Crystal record: TaWCrAsP2 (Cm)

This crystal was built from TaWMoP3 (Amm2; itself made from MoP by substitution) by replacing 33.3% of the P by As in an ordered pattern, then replacing Mo by Cr.

Method
Structure relaxed by LDA in the program GPAW. Also run on that structure: SCAN (VASP). Relaxed separately: the machine-learned potential MACE-MPA-0.

Computing times, on virtual CPUs of a shared server
Method | k-points | One run
LDA (GPAW) | 7×7×4 | 3 min on 8 CPUs
SCAN (VASP) | 7×7×4 | not given
MACE-MPA-0 | n/a | under 1 s on 1 CPU
One run is the wall time to compute the 12-atom cell from scratch, at fixed geometry with those k-points, plus any analysis of its bands, orbitals and charges, which differs between methods.

The density of states is a broadened average over interpolated bands, and can be 20% or more from the value at the Fermi level itself. The properties listed below are for a state with no moment on Cr. The formation energy's elemental references include orthorhombic P.

Structure
Monoclinic, Cm (No. 8), with a = 6.387 Å, b = 6.411 Å, c = 8.487 Å, β = 100.8°
P 2a (0.305, 0, 0.235), 2a (0.813, 0, 0.235), 2a (0.631, 0, 0.539), 2a (0.975, 0, 0.898)
As 2a (0.136, 0, 0.532), 2a (0.473, 0, 0.893)
Cr 4b (0.081, 0.260, 0.322)
Ta 4b (0.415, 0.256, 0.663)
W 4b (0.254, 1/4, 0.017)

Properties
Property | Method and value
Formation energy (eV/atom) | LDA gives −0.501, MACE-MPA-0 gives −0.391
Volume per atom (Å³) | LDA gives 14.22, MACE-MPA-0 gives 14.78
Bulk modulus (GPa) | MACE-MPA-0 gives 184
Density of states within 0.4 eV of E_F (states/eV per atom) | LDA gives 0.58, SCAN gives 0.50

It has no band gap in LDA.

Stability
At 0 K, MACE-MPA-0 finds no imaginary vibration in a supercell of 48 atoms.